Relaxed structures: ScHfZr6

In ScHfZr6, a fraction x of the Zr atoms was replaced by Ti. Every composition used one cell of 8 atoms with 6 of these sites, and the atoms and the lattice relaxed.

ScHfZr6 (Amm2), relaxed in PBEsol (VASP):
{"group": "Amm2", "cell": {"a": 5.067, "b": 6.39, "c": 11.055}, "sites": [["Hf", "2a", 0, 0, 0.4996], ["Sc", "2a", 0, 0, 0.9997], ["Zr", "2b", 0.5, 0, 0.3339], ["Zr", "2b", 0.5, 0, 0.8317], ["Zr", "4d", 0, 0.2492, 0.25], ["Zr", "4e", 0.5, 0.2473, 0.5828]]}

ScHfZr5Ti (Amm2), relaxed in PBEsol (VASP):
{"group": "Amm2", "cell": {"a": 5.004, "b": 6.334, "c": 10.942}, "sites": [["Hf", "2a", 0, 0, 0.4996], ["Sc", "2a", 0, 0, 0.9974], ["Ti", "2b", 0.5, 0, 0.8317], ["Zr", "2b", 0.5, 0, 0.3338], ["Zr", "4d", 0, 0.2456, 0.7517], ["Zr", "4e", 0.5, 0.246, 0.5823]]}

ScHfZr2Ti4 (Amm2), relaxed in PBEsol (VASP):
{"group": "Amm2", "cell": {"a": 4.788, "b": 6.155, "c": 10.569}, "sites": [["Hf", "2a", 0, 0, 0.5065], ["Sc", "2a", 0, 0, 0.0042], ["Ti", "4d", 0, 0.2475, 0.2466], ["Ti", "4e", 0.5, 0.2476, 0.5868], ["Zr", "2b", 0.5, 0, 0.3285], ["Zr", "2b", 0.5, 0, 0.8247]]}

ScHfZrTi5 (Amm2), relaxed in PBEsol (VASP):
{"group": "Amm2", "cell": {"a": 4.718, "b": 6.059, "c": 10.456}, "sites": [["Hf", "2a", 0, 0, 0.5015], ["Sc", "2a", 0, 0, 0.0023], ["Ti", "2b", 0.5, 0, 0.3287], ["Ti", "4d", 0, 0.2394, 0.2478], ["Ti", "4e", 0.5, 0.2483, 0.088], ["Zr", "2b", 0.5, 0, 0.8267]]}

ScHfTi6 (Amm2), relaxed in PBEsol (VASP):
{"group": "Amm2", "cell": {"a": 4.658, "b": 5.973, "c": 10.326}, "sites": [["Hf", "2a", 0, 0, 0.5007], ["Sc", "2a", 0, 0, 0.999], ["Ti", "2b", 0.5, 0, 0.3297], ["Ti", "2b", 0.5, 0, 0.8262], ["Ti", "4d", 0, 0.2468, 0.2492], ["Ti", "4e", 0.5, 0.2488, 0.5883]]}
